Computed properties of MnPbAl2 (I4/mmm)

This crystal was modelled from MnGaAl2 (I4/mmm) by replacing Ga by Pb.

How was it computed?
Our DFT code relaxed the cell in r2SCAN, with our DFT code's soft PAW datasets, plane waves to 500 eV, Gaussian smearing of 0.1 eV. A copy was also relaxed with the hybrid HSE06 (our DFT code).

Computing times, on virtual CPUs of a shared AMD EPYC server
Method | k-points | One run
r2SCAN (our DFT code) | 13×13×13 | 95 s on 1 CPU
r2SCAN (VASP) | 13×13×13 | not given
LAK (VASP) | 13×13×13 | not given
HISS (our DFT code) | 11×11×11 | 31 s on 16 CPUs
HSE06 (our DFT code) | 11×11×11 | 39 s on 16 CPUs
PBEsol+DMFT (w2dynamics) | 14×14×14 | not given
One run is the wall time to compute the 4-atom cell from scratch, at fixed geometry with those k-points, plus any analysis of its bands, orbitals and charges, which differs between methods. DMFT's k-points and times are for primitive cells, which can have fewer atoms, and one run covers its bands and all the iterations of its loop.

A machine-learned potential finds that this structure, once disturbed, distorts and gains at least 103 meV per atom. r2SCAN tends to overstate a metal's moments. The formation energy's elemental references include antiferromagnetic fcc Mn. HSE06 tends to make a metal's bands too wide and its moments too large, so a GGA is often nearer to measurement. Bulk MnPbAl2 was computed with parallel spins. At its relaxed geometry under PBEsol, the lower of two antiparallel starts ends about 65 meV per magnetic atom higher, and no other order was tried. That test may not hold for r2SCAN, which finds much larger moments.

Where are the atoms?
data_MnPbAl2
_symmetry_space_group_name_H-M 'I4/mmm'
_symmetry_Int_Tables_number 139
_cell_length_a 4.081
_cell_length_b 4.081
_cell_length_c 9.108
_cell_angle_alpha 90
_cell_angle_beta 90
_cell_angle_gamma 90
loop_
_atom_site_label
_atom_site_fract_x
_atom_site_fract_y
_atom_site_fract_z
Al1 0 0.5 0.25
Mn1 0 0 0
Pb1 0 0 0.5

What is known of its stability?
At 0 K, r2SCAN finds no imaginary vibration at the zone centre, though the machine-learned potential PET-OMat-S finds it unstable, with imaginary vibration at the zone centre (down to 39i cm⁻¹). In r2SCAN it is unstable against its elements.

What does the calculation predict?
Formation energy (eV/atom): r2SCAN gives 0.202, HSE06 gives 0.186
Spin moment per atom (μB): r2SCAN gives 0.94, HSE06 gives 1.04
Volume per atom (Å³): r2SCAN gives 18.96, HSE06 gives 20.01
Bulk modulus (GPa): HSE06 gives 52

It has no band gap in r2SCAN. It has none in HISS or HSE06 either. Local-orbital LDA in the program CP2K disagrees on the volume per atom, giving 17.16 Å³. r2SCAN-L in the program VASP has no result, as it failed a test of convergence. Dynamical mean-field theory (PBEsol+DMFT in w2dynamics; U = 6 eV and J = 0.76 eV on Mn d) describes the paramagnet at 600 K. Such results depend on U and J. The paramagnet is a bad metal, in which d electrons of Mn scatter too strongly to form quasiparticles, so it has no mass enhancement. It has unscreened d moments of up to 3.3 μB.